Monoclinic Li8H6O6BrCl from first principles

Li8H6O6BrCl was built from Li4H3O3Br (P21/m) by replacing 50% of the Br by Cl in an ordered pattern.

PBE: plane-wave DFT (VASP), gave the structure
HSE06@PBE: hybrid DFT (GPAW), at the PBE geometry
SevenNet-0: machine-learned potential, relaxed for itself

Computing times, on virtual CPUs of a shared server
Method | k-points | One run
PBE (VASP) | 4×3×3 | not given
r2SCAN+D3(BJ) (GPAW) | 4×3×3 | 3.8 min on 4 CPUs
HSE06@PBE (GPAW) | 2×2×2 | 3 min on 4 CPUs
SevenNet-0 | n/a | under 1 s on 1 CPU
One run is the wall time to compute the 22-atom cell from scratch, at fixed geometry with those k-points, plus any analysis of its bands, orbitals and charges, which differs between methods.

The formation energy's elemental references include the Br2 molecule.

The crystal is monoclinic, Pm (No. 6), with a = 5.444 Å, b = 7.536 Å, c = 6.408 Å, β = 94.1°. Its sites are H 2c (0.810, 0.216, 0.229), 1a (0.828, 0, 0.626), 1b (0.170, 1/2, 0.374), 2c (0.188, 0.284, 0.766); Li 1b (0.927, 1/2, 0.080), 2c (0.650, 0.235, 0.860), 1b (0.611, 1/2, 0.328), 1a (0.399, 0, 0.686), 2c (0.354, 0.273, 0.135), 1a (0.073, 0, 0.915); O 2c (0.712, 0.305, 0.151), 1a (0.751, 0, 0.759), 1b (0.251, 1/2, 0.243), 2c (0.289, 0.198, 0.848); Cl 1b (0.823, 1/2, 0.682); Br 1a (0.160, 0, 0.329).

Property | Method and value
Band gap (eV) | PBE gives 4.61, HSE06@PBE gives 6.26
Formation energy (eV/atom) | PBE gives −1.622, SevenNet-0 gives −1.638
Volume per atom (Å³) | PBE gives 11.92, SevenNet-0 gives 11.96
Bulk modulus (GPa) | SevenNet-0 gives 18
Harmonic-mean electron mass (m_e) | PBE gives 0.577

In PBE the gap is direct; the valence edge is mainly O p.

At 0 K, SevenNet-0 finds no imaginary vibration in a supercell of 44 atoms.